Triclinic Cu2C3S3 from first principles

The starting structure is a calculated one from the Open Quantum Materials Database.

The geometry is from PBEsol (VASP, 520 eV cutoff) under symmetry constraints. Values from the machine-learned potential PET-OMAD-S and r2SCAN (GPAW) follow a separate relaxation.

Computing times, on virtual CPUs of a shared Intel Xeon server
Method | k-points | One run
PBEsol (VASP) | 9×5×5 | not given
r2SCAN (GPAW) | 9×5×5 | 16 min on 8 CPUs
HSE06 (VASP) | 5×3×3 | not given
PET-OMAD-S | n/a | under 1 s on 1 CPU
One run is the wall time to compute the 16-atom cell from scratch, at fixed geometry with those k-points, plus any analysis of its bands, orbitals and charges, which differs between methods.

The formation energy's elemental references include diamond-cubic C and the S8 molecule. The density of states is a broadened average over interpolated bands, and can be 20% or more from the value at the Fermi level itself.

data_Cu2C3S3
_symmetry_space_group_name_H-M 'P-1'
_symmetry_Int_Tables_number 2
_cell_length_a 3.807
_cell_length_b 8.243
_cell_length_c 8.284
_cell_angle_alpha 63.11
_cell_angle_beta 83.5
_cell_angle_gamma 83.16
loop_
_atom_site_label
_atom_site_fract_x
_atom_site_fract_y
_atom_site_fract_z
C1 0.3018 0.593 0.091
C2 0.6234 0.3156 0.0971
C3 0.4283 0.4102 0.1863
S1 0.0359 0.7055 0.2
S2 0.774 0.0878 0.217
S3 0.3537 0.2984 0.4226
Cu1 0 0 0
Cu2 0.5 0 0.5
Cu3 0.2105 0.6195 0.4793

Property | PBEsol | PET-OMAD-S | r2SCAN
Formation energy (eV/atom) | 0.032 | 0.046 | n/a
Volume per atom (Å³) | 14.35 | 14.25 | 14.79
Bulk modulus (GPa) | n/a | 44 | n/a
Density of states within 0.4 eV of E_F (states/eV per atom) | 0.22 | n/a | 0.21

It has no band gap in PBEsol, and the states at the Fermi level are mainly Cu d and S p.

At 0 K, PET-OMAD-S finds no imaginary vibration in a supercell of 32 atoms. In PBEsol it is unstable against its elements.